Relaxed structures: CuZn3InS5

In CuZn3InS5, one Zn atom in 12 (site 6 of 6) was replaced by Mg, Ga or Ag. All runs used one cell of 40 atoms, in which the atoms and the lattice relaxed.

CuZn3InS5 (P1), relaxed in r2SCAN+D4:
40
Lattice="-6.2971 6.6289 -0.002 6.2985 6.6324 -0.0019 0.0019 -3.3171 -9.572" pbc="T T T"
Cu -6.28 3.307 -9.565
Cu 0.018 3.308 -9.565
Zn -3.14 1.111 -9.549
Zn 3.158 1.113 -9.549
S -3.998 3.266 -9.468
S 2.3 3.268 -9.468
In 0.003 -0.016 -7.652
S -0.819 4.291 -7.666
S 5.479 4.293 -7.666
In 0.003 6.614 -7.654
S 2.478 -0.008 -7.643
Zn -3.15 4.379 -7.586
Zn 3.148 4.381 -7.586
S 2.478 6.623 -7.645
Cu -3.136 7.768 -5.764
Cu 3.161 7.769 -5.763
S -0.852 1.163 -5.66
S -3.957 3.278 -5.737
Zn 0.036 3.322 -5.721
S 2.341 3.279 -5.736
S -0.852 7.793 -5.662
Zn 0.037 9.953 -5.723
S -3.969 6.605 -3.951
S 2.329 6.607 -3.951
Zn -3.158 4.424 -3.924
Zn 3.14 4.426 -3.924
Zn -0.002 -0.003 -3.839
S -0.822 4.444 -3.847
S 5.476 4.446 -3.847
Zn -0.001 6.628 -3.841
Zn -0.045 3.343 -1.961
Zn -0.045 9.973 -1.963
S -0.668 1.101 -1.892
S 2.317 3.417 -1.935
In -3.139 7.697 -1.914
S -0.667 7.732 -1.893
In 3.158 7.699 -1.914
S 2.318 10.048 -1.937
S -0.819 4.482 -0.095
S -0.818 11.112 -0.097

Mg substituting for Zn (site 6 of 6) in CuZn3InS5 (P1), 1 in 12, relaxed in r2SCAN:
40
Lattice="-6.3328 6.6773 -0.0032 6.3339 6.6806 -0.0022 0.0012 -3.3402 -9.6336" pbc="T T T"
Zn -3.157 1.12 -9.609
Zn 3.171 1.125 -9.609
Cu -6.312 3.332 -9.616
Cu 0.02 3.331 -9.603
S -4.021 3.285 -9.521
S 2.312 3.294 -9.528
In 0.003 -0.012 -7.716
S 2.486 -0.011 -7.7
S -0.822 4.329 -7.7
S 5.502 4.346 -7.728
In 0 6.665 -7.735
S 2.487 6.673 -7.698
Zn -3.165 4.413 -7.633
Zn 3.159 4.416 -7.633
S -3.983 3.301 -5.782
Zn 0.037 3.329 -5.759
S 2.354 3.314 -5.769
Cu -3.179 7.83 -5.812
Cu 3.191 7.835 -5.818
S -0.878 7.886 -5.776
Zn 0.036 10.039 -5.792
S -0.843 1.159 -5.711
S -3.979 6.651 -3.97
S 2.42 6.657 -3.966
Zn 0.004 -0.006 -3.872
Zn -3.201 4.436 -3.945
S -0.859 4.395 -3.867
Zn 3.183 4.452 -3.948
Mg -0.013 6.676 -3.864
S -0.804 11.148 -3.884
Zn -0.048 3.346 -1.964
Zn -0.051 10.065 -1.968
S -0.655 1.094 -1.9
S 2.327 3.446 -1.949
In -3.183 7.762 -1.91
In 3.199 7.757 -1.91
S 2.327 10.109 -1.939
S -0.708 7.833 -1.839
S -0.823 4.517 -0.101
S -0.83 11.211 -0.103

Mg substituting for Zn (site 6 of 6) in CuZn3InS5 (P1), 1 in 12, relaxed in PBEsol:
40
Lattice="-6.2914 6.6318 -0.0035 6.2938 6.6362 -0.0023 0.0009 -3.3173 -9.5692" pbc="T T T"
Cu -6.274 3.309 -9.551
Zn -3.136 1.113 -9.545
Zn 3.151 1.117 -9.545
Cu 0.018 3.308 -9.538
S 2.284 3.27 -9.457
S -4.009 3.261 -9.449
In 0.004 -0.012 -7.666
S -0.815 4.287 -7.657
S 5.467 4.306 -7.687
In 0.002 6.619 -7.684
S 2.481 -0.005 -7.637
Zn -3.143 4.386 -7.583
Zn 3.139 4.39 -7.583
S 2.483 6.634 -7.635
Cu -3.163 7.776 -5.774
Cu 3.17 7.782 -5.78
Zn 0.039 9.973 -5.756
S -0.851 1.156 -5.668
S -3.953 3.266 -5.746
Zn 0.04 3.307 -5.722
S 2.343 3.281 -5.731
S -0.89 7.843 -5.74
S -3.951 6.609 -3.964
S 2.417 6.615 -3.959
Zn -3.184 4.405 -3.917
Zn 3.164 4.42 -3.92
S -0.795 11.073 -3.861
Zn 0.004 -0.004 -3.846
S -0.858 4.355 -3.843
Mg -0.013 6.631 -3.838
Zn -0.05 9.997 -1.954
S -0.637 1.079 -1.876
Zn -0.048 3.32 -1.948
S 2.309 3.433 -1.936
In -3.163 7.708 -1.899
In 3.181 7.704 -1.897
S 2.31 10.049 -1.925
S -0.695 7.779 -1.807
S -0.816 4.503 -0.106
S -0.822 11.15 -0.107

Mg substituting for Zn (site 6 of 6) in CuZn3InS5 (P1), 1 in 12, relaxed in r2SCAN+D4:
40
Lattice="-6.3099 6.6505 -0.0033 6.3112 6.6539 -0.0022 0.0012 -3.3267 -9.5947" pbc="T T T"
Zn -3.145 1.116 -9.57
Zn 3.16 1.12 -9.571
Cu -6.289 3.32 -9.576
Cu 0.021 3.318 -9.565
S -4.008 3.272 -9.48
S 2.303 3.28 -9.488
In 0.004 -0.011 -7.685
S 2.479 -0.012 -7.669
S -0.82 4.31 -7.669
S 5.481 4.327 -7.697
In 0.001 6.638 -7.704
S 2.479 6.645 -7.666
Zn -3.153 4.395 -7.601
Zn 3.148 4.398 -7.601
S -3.97 3.286 -5.759
Cu -3.167 7.798 -5.789
Cu 3.179 7.803 -5.795
S -0.877 7.855 -5.751
Zn 0.035 9.999 -5.768
S -0.843 1.156 -5.687
Zn 0.037 3.317 -5.735
S 2.344 3.299 -5.745
S -3.965 6.624 -3.957
S 2.41 6.63 -3.953
Zn 0.004 -0.006 -3.856
Zn -3.189 4.418 -3.928
S -0.857 4.379 -3.852
Zn 3.171 4.434 -3.932
S -0.802 11.104 -3.869
Mg -0.013 6.649 -3.848
Zn -0.047 3.333 -1.957
Zn -0.049 10.025 -1.961
S -0.65 1.089 -1.891
S 2.318 3.435 -1.941
In -3.171 7.73 -1.903
In 3.189 7.726 -1.902
S 2.318 10.071 -1.931
S -0.703 7.802 -1.83
S -0.82 4.501 -0.102
S -0.827 11.168 -0.105

Mg substituting for Zn (site 6 of 6) in CuZn3InS5 (P1), 1 in 12, relaxed in HSE06:
40
Lattice="-6.3608 6.7236 -0.0026 6.3607 6.7258 -0.0015 0.0016 -3.364 -9.6985" pbc="T T T"
Zn -3.173 1.123 -9.676
Zn 3.183 1.127 -9.676
Cu -6.347 3.358 -9.68
Cu 0.012 3.358 -9.673
S -4.017 3.312 -9.601
S 2.344 3.319 -9.608
In 0 -0.012 -7.766
S 2.476 -0.014 -7.763
S 5.529 4.397 -7.766
In -0.003 6.712 -7.782
S 2.476 6.715 -7.761
Zn -3.182 4.45 -7.69
S -0.823 4.384 -7.743
Zn 3.17 4.452 -7.69
S -0.828 1.162 -5.763
S -3.998 3.342 -5.821
Zn 0.037 3.356 -5.798
S 2.365 3.353 -5.81
Cu -3.196 7.888 -5.847
S -0.859 7.931 -5.822
Cu 3.193 7.89 -5.849
Zn 0.035 10.109 -5.826
Zn -3.21 4.467 -3.966
Zn 3.194 4.481 -3.97
S -3.993 6.695 -3.966
S 2.423 6.698 -3.963
Zn 0.002 -0.007 -3.9
S -0.852 4.432 -3.888
Mg -0.016 6.72 -3.895
S -0.805 11.223 -3.903
Zn -0.051 3.365 -1.973
S 2.343 3.447 -1.96
Zn -0.053 10.125 -1.977
S 2.344 10.157 -1.951
S -0.68 1.105 -1.927
In -3.195 7.814 -1.922
In 3.208 7.809 -1.923
S -0.727 7.883 -1.876
S -0.824 4.527 -0.086
S -0.83 11.264 -0.09

Ga substituting for Zn (site 6 of 6) in CuZn3InS5 (P1), 1 in 12, relaxed in r2SCAN:
40
Lattice="-6.316 6.6705 -0.0017 6.3179 6.6746 0.0017 -0.0008 -3.3409 -9.6865" pbc="T T T"
Zn -3.149 1.119 -9.659
Zn 3.161 1.125 -9.651
Cu -6.303 3.322 -9.679
Cu 0.008 3.318 -9.677
S -4.008 3.278 -9.542
S 2.298 3.284 -9.547
S -0.821 4.3 -7.763
In 0.008 6.645 -7.789
In -0.014 -0.024 -7.736
S 2.502 -0.006 -7.734
S 5.501 4.278 -7.747
Zn -3.165 4.41 -7.661
Zn 3.162 4.394 -7.665
S 2.504 6.653 -7.741
S -3.963 3.3 -5.79
Zn 0.045 3.32 -5.825
S 2.356 3.289 -5.797
Cu -3.15 7.804 -5.836
Cu 3.147 7.814 -5.844
Zn 0.044 10.042 -5.782
S -0.875 1.174 -5.706
S -0.842 7.821 -5.701
Zn 3.133 4.427 -3.968
Zn -3.205 4.46 -3.963
S -3.979 6.65 -4.021
S 2.307 6.65 -4.019
Zn -0.005 0.012 -3.885
S -0.812 4.485 -3.902
S 5.481 4.485 -3.904
Ga -0.011 6.673 -3.877
Zn -0.026 3.36 -1.962
S 2.338 3.468 -1.952
Zn -0.031 10.07 -2.011
S 2.332 10.143 -1.957
S -0.632 1.109 -1.912
In -3.213 7.732 -1.923
S -0.653 7.771 -1.924
In 3.172 7.754 -1.901
S -0.82 4.507 -0.112
S -0.822 11.18 -0.132

Ga substituting for Zn (site 6 of 6) in CuZn3InS5 (P1), 1 in 12, relaxed in PBEsol:
40
Lattice="-6.2731 6.6252 -0.0013 6.2752 6.6295 0.0009 0.0001 -3.318 -9.6196" pbc="T T T"
Zn -3.126 1.111 -9.592
Zn 3.142 1.116 -9.586
Cu -6.262 3.299 -9.613
Cu 0.008 3.296 -9.612
S -3.996 3.254 -9.47
S 2.272 3.261 -9.477
In -0.012 -0.023 -7.682
S 2.497 0 -7.67
S 5.466 4.241 -7.707
S -0.814 4.258 -7.72
In 0.009 6.598 -7.736
S 2.499 6.615 -7.676
Zn -3.142 4.383 -7.61
Zn 3.142 4.369 -7.613
S -3.931 3.266 -5.752
Zn 0.046 3.299 -5.785
S 2.345 3.257 -5.76
Cu -3.13 7.752 -5.793
Cu 3.124 7.762 -5.804
S -0.882 1.17 -5.66
S -0.854 7.779 -5.667
Zn 0.046 9.974 -5.746
S -3.951 6.606 -4.007
S 2.31 6.609 -4.007
Zn -0.006 0.011 -3.856
Zn -3.181 4.428 -3.935
S -0.81 4.442 -3.878
Zn 3.114 4.397 -3.939
S 5.446 4.453 -3.88
Ga -0.01 6.63 -3.849
Zn -0.032 9.998 -1.996
S -0.622 1.094 -1.887
Zn -0.029 3.335 -1.949
S 2.318 3.451 -1.939
In -3.189 7.679 -1.909
S -0.64 7.719 -1.888
In 3.151 7.7 -1.889
S 2.316 10.078 -1.942
S -0.812 4.491 -0.115
S -0.814 11.121 -0.135

Ga substituting for Zn (site 6 of 6) in CuZn3InS5 (P1), 1 in 12, relaxed in r2SCAN+D4 (doubtful: this method may have relaxed the cell to another structure than the given one):
40
Lattice="-6.3144 6.6195 -0.0139 6.3407 6.6466 0.0134 -0.0252 -3.3207 -9.6042" pbc="T T T"
Cu -6.283 3.273 -9.575
Zn 3.153 1.164 -9.533
S -3.991 3.243 -9.455
S 2.246 3.273 -9.442
In -0.029 -0.018 -7.674
S 2.457 -0.015 -7.664
S -0.837 4.29 -7.697
S 5.488 4.29 -7.669
In 0.037 6.594 -7.708
S 2.504 6.622 -7.673
Zn -3.168 4.378 -7.587
Zn 3.141 4.364 -7.602
Zn 0.04 3.303 -5.771
Cu -3.157 7.752 -5.815
Cu 3.158 7.771 -5.782
S -0.895 1.162 -5.664
S -3.99 3.27 -5.744
S 2.342 3.268 -5.735
S -0.871 7.798 -5.69
Zn 0.048 10.003 -5.724
S -3.956 6.588 -4.011
S 2.225 6.597 -4.028
Zn 0.027 0.015 -3.855
Zn -3.226 4.394 -3.9
S -0.84 4.444 -3.853
Zn 3.134 4.441 -3.943
Ga -0.043 6.618 -3.89
S 5.477 4.49 -3.849
S -0.712 7.715 -1.954
Zn -0.029 10.006 -1.98
S -0.441 1.116 -1.881
Zn 0.038 3.361 -1.938
S 2.39 3.485 -1.92
In -3.266 7.693 -1.922
In 3.309 7.663 -1.907
S 2.307 10.068 -1.925
S -0.82 4.476 -0.101
S -0.807 11.115 -0.085
Zn -3.15 4.4 -0.011
Cu 0.003 6.627 -0.023

Ga substituting for Zn (site 6 of 6) in CuZn3InS5 (P1), 1 in 12, relaxed in HSE06:
40
Lattice="-6.3724 6.7198 -0.0018 6.3742 6.7238 0.0042 -0.0027 -3.3673 -9.7215" pbc="T T T"
Zn -3.181 1.121 -9.692
Zn 3.19 1.131 -9.682
Cu -6.361 3.343 -9.715
S -4.027 3.302 -9.596
S 2.336 3.311 -9.604
In -0.007 -0.025 -7.764
S 2.491 -0.016 -7.768
S 5.547 4.348 -7.763
S -0.831 4.358 -7.785
In 0.013 6.682 -7.807
S 2.496 6.695 -7.771
Zn -3.195 4.445 -7.697
Zn 3.188 4.43 -7.7
Cu 3.177 7.877 -5.86
S -0.862 1.176 -5.75
S -4.002 3.338 -5.813
Zn 0.048 3.348 -5.848
S 2.372 3.328 -5.82
Cu -3.189 7.863 -5.847
Zn 0.047 10.122 -5.801
S -0.832 7.872 -5.739
Zn -3.235 4.492 -3.968
Zn 3.165 4.461 -3.978
S -4.019 6.694 -3.998
S 2.312 6.693 -3.994
Zn -0.006 0.01 -3.903
S -0.82 4.53 -3.908
S 5.531 4.516 -3.906
Ga -0.009 6.717 -3.908
Zn -0.02 3.385 -1.96
S 2.363 3.473 -1.956
S -0.691 7.825 -1.975
Zn -0.031 10.138 -2.004
S 2.351 10.19 -1.955
S -0.652 1.129 -1.936
In -3.239 7.795 -1.928
In 3.216 7.815 -1.909
S -0.829 4.519 -0.087
S -0.828 11.237 -0.097
Cu 0.012 6.703 -0.003

Ag substituting for Zn (site 6 of 6) in CuZn3InS5 (P1), 1 in 12, relaxed in r2SCAN:
40
Lattice="-6.3368 6.6767 -0.0053 6.3499 6.6914 -0.0063 -0.0002 -3.3383 -9.6261" pbc="T T T"
Zn -3.167 1.118 -9.613
Zn 3.18 1.136 -9.623
Cu 0.009 3.356 -9.577
Cu 0.029 10.019 -9.604
S -4.027 3.289 -9.529
S 2.315 3.307 -9.535
In 0.004 -0.011 -7.73
S 2.488 -0.013 -7.709
S -0.816 4.343 -7.672
S 5.507 4.366 -7.729
In -0.013 6.697 -7.698
S 2.487 6.685 -7.697
Zn -3.162 4.403 -7.642
Zn 3.159 4.425 -7.639
S -3.995 3.291 -5.795
S 2.357 3.325 -5.765
Cu -3.186 7.848 -5.824
S -0.921 7.929 -5.792
Cu 3.236 7.854 -5.826
Zn 0.034 10.028 -5.795
S -0.82 1.153 -5.717
Zn 0.032 3.344 -5.721
S -3.982 6.65 -3.978
S 2.512 6.672 -4.004
Zn 0.003 -0.013 -3.852
S -0.889 4.341 -3.864
Zn -3.194 4.418 -3.944
Zn 3.212 4.475 -3.945
S -0.774 11.146 -3.884
Ag 0.031 6.668 -3.843
Zn -0.051 3.355 -1.983
S 2.326 3.461 -1.961
Zn -0.046 10.056 -1.959
S -0.643 1.092 -1.877
In -3.154 7.777 -1.926
In 3.217 7.759 -1.942
S 2.333 10.111 -1.942
S -0.715 7.868 -1.766
S -0.825 4.531 -0.105
S -0.823 11.23 -0.1

Ag substituting for Zn (site 6 of 6) in CuZn3InS5 (P1), 1 in 12, relaxed in PBEsol:
40
Lattice="-6.2917 6.6247 -0.0051 6.3055 6.64 -0.0055 -0.0008 -3.3131 -9.5547" pbc="T T T"
Zn -3.143 1.109 -9.541
Zn 3.156 1.127 -9.55
S -4.013 3.261 -9.451
Cu 0.01 3.325 -9.506
S 2.283 3.28 -9.458
Cu 0.027 9.941 -9.534
In 0.003 -0.012 -7.669
S 5.47 4.315 -7.678
S 2.482 -0.006 -7.638
S -0.81 4.295 -7.626
Zn -3.141 4.371 -7.585
Zn 3.137 4.391 -7.583
In -0.012 6.644 -7.634
S 2.481 6.638 -7.628
S -3.963 3.253 -5.751
Cu -3.164 7.782 -5.782
Cu 3.211 7.789 -5.785
Zn 0.035 9.948 -5.75
S -0.83 1.151 -5.664
Zn 0.035 3.319 -5.682
S 2.345 3.287 -5.724
S -0.92 7.861 -5.722
S -3.952 6.602 -3.968
S 2.472 6.621 -3.993
Zn -3.171 4.387 -3.915
Zn 3.187 4.441 -3.916
S -0.77 11.061 -3.855
Zn 0.006 -0.011 -3.823
S -0.876 4.329 -3.839
Ag 0.03 6.618 -3.809
Zn -0.052 3.33 -1.968
S -0.629 1.079 -1.856
S 2.308 3.443 -1.948
In -3.128 7.715 -1.912
In 3.193 7.696 -1.933
Zn -0.045 9.976 -1.943
S 2.315 10.043 -1.929
S -0.691 7.791 -1.759
S -0.817 4.511 -0.109
S -0.815 11.154 -0.102

Ag substituting for Zn (site 6 of 6) in CuZn3InS5 (P1), 1 in 12, relaxed in r2SCAN+D4:
40
Lattice="-6.3154 6.6504 -0.0051 6.3277 6.6642 -0.0051 -0.0007 -3.3259 -9.5828" pbc="T T T"
Zn -3.156 1.114 -9.57
Zn 3.17 1.13 -9.58
Cu 0.028 9.98 -9.558
S -4.016 3.274 -9.484
Cu 0.01 3.341 -9.533
S 2.304 3.292 -9.49
In 0.004 -0.012 -7.695
S 2.481 -0.016 -7.675
S 5.486 4.345 -7.692
In -0.013 6.669 -7.659
S 2.478 6.656 -7.661
S -0.815 4.323 -7.638
Zn -3.152 4.385 -7.607
Zn 3.147 4.405 -7.603
S -3.984 3.276 -5.769
Cu -3.179 7.812 -5.798
Cu 3.223 7.822 -5.803
S -0.922 7.896 -5.759
Zn 0.032 9.987 -5.767
S -0.82 1.149 -5.69
Zn 0.033 3.329 -5.695
S 2.347 3.309 -5.738
S -3.971 6.622 -3.964
S 2.503 6.644 -3.988
Zn -3.185 4.401 -3.927
Zn 3.201 4.455 -3.927
S -0.773 11.101 -3.865
Zn 0.002 -0.013 -3.834
S -0.889 4.327 -3.848
Ag 0.033 6.641 -3.821
Zn -0.049 3.343 -1.975
S 2.318 3.449 -1.953
S -0.638 1.089 -1.868
In -3.144 7.746 -1.919
In 3.207 7.729 -1.933
Zn -0.044 10.018 -1.95
S 2.323 10.073 -1.932
S -0.711 7.837 -1.757
S -0.823 4.515 -0.106
S -0.821 11.187 -0.099

Ag substituting for Zn (site 6 of 6) in CuZn3InS5 (P1), 1 in 12, relaxed in HSE06:
40
Lattice="-6.3619 6.7166 0.003 6.385 6.7409 0.0007 -0.0017 -3.3716 -9.6879" pbc="T T T"
Zn -3.18 1.106 -9.668
Zn 3.195 1.13 -9.679
Cu -6.354 3.343 -9.657
S -4.024 3.298 -9.594
S 2.35 3.323 -9.604
Cu 0.008 3.373 -9.64
In 0.004 -0.021 -7.773
S 2.483 -0.023 -7.761
S 5.542 4.411 -7.762
Zn -3.173 4.427 -7.69
S -0.81 4.39 -7.713
Zn 3.178 4.452 -7.688
In -0.007 6.735 -7.742
S 2.484 6.719 -7.74
S -0.806 1.15 -5.766
S -4.006 3.321 -5.824
Zn 0.039 3.358 -5.758
S 2.381 3.353 -5.796
Cu -3.194 7.888 -5.835
Cu 3.249 7.904 -5.84
S -0.904 7.973 -5.836
Zn 0.047 10.093 -5.816
Zn -3.201 4.441 -3.958
Zn 3.228 4.503 -3.96
S -3.996 6.687 -3.963
S 2.523 6.715 -3.993
Zn -0.001 -0.018 -3.877
S -0.881 4.367 -3.885
Ag 0.026 6.711 -3.871
S -0.768 11.215 -3.89
Zn -0.052 3.372 -1.986
S 2.346 3.462 -1.965
Zn -0.042 10.114 -1.954
S -0.668 1.1 -1.904
In -3.167 7.824 -1.923
In 3.235 7.812 -1.945
S 2.359 10.16 -1.939
S -0.732 7.915 -1.791
S -0.822 4.54 -0.087
S -0.816 11.289 -0.079
